Tetragonal Au3AgCu2 from first principles

The starting structure is a calculated one from the Alexandria database (agm003422529).

r2SCAN: meta-GGA DFT (our DFT code), gave the structure
PBEsol: plane-wave DFT (our DFT code), relaxed for itself
PET-OMat-S: machine-learned potential, relaxed for itself

Computing times, on virtual CPUs of a shared AMD EPYC server
Method | k-points | One run
r2SCAN (our DFT code) | 12×12×3 | 31 s on 1 CPU
r2SCAN (VASP) | 12×12×3 | not given
PBEsol (our DFT code) | 12×12×3 | 33 s on 1 CPU
r2SCAN+SOC (our DFT code) | 12×12×3 | 49 s on 2 CPUs
HSE06 (our DFT code) | 11×11×3 | 31 s on 6 CPUs
PET-OMat-S | n/a | under 1 s on 1 CPU
One run is the wall time to compute the 6-atom cell from scratch, at fixed geometry with those k-points, plus any analysis of its bands, orbitals and charges, which differs between methods.

The density of states is a broadened average over interpolated bands, and can be 20% or more from the value at the Fermi level itself.

data_Au3AgCu2
_symmetry_space_group_name_H-M 'P4/mmm'
_symmetry_Int_Tables_number 123
_cell_length_a 2.889
_cell_length_b 2.889
_cell_length_c 11.131
_cell_angle_alpha 90
_cell_angle_beta 90
_cell_angle_gamma 90
loop_
_atom_site_label
_atom_site_fract_x
_atom_site_fract_y
_atom_site_fract_z
Cu1 0 0 0.3432
Ag1 0 0 0
Au1 0.5 0.5 0.5
Au2 0.5 0.5 0.1879

Formation energy (eV/atom): r2SCAN gives −0.065, PBEsol gives −0.057, PET-OMat-S gives −0.071
Volume per atom (Å³): r2SCAN gives 15.48, PBEsol gives 15.07, PET-OMat-S gives 15.86
Bulk modulus (GPa): PBEsol gives 161, PET-OMat-S gives 126
Density of states at E_F (states/eV per atom): r2SCAN gives 0.28, PBEsol gives 0.30
Highest phonon at Γ (cm⁻¹): PBEsol gives 202, PET-OMat-S gives 184

It has no band gap in r2SCAN. It has none in HSE06 either.

At 0 K, PET-OMat-S finds no imaginary vibration in a supercell of 24 atoms.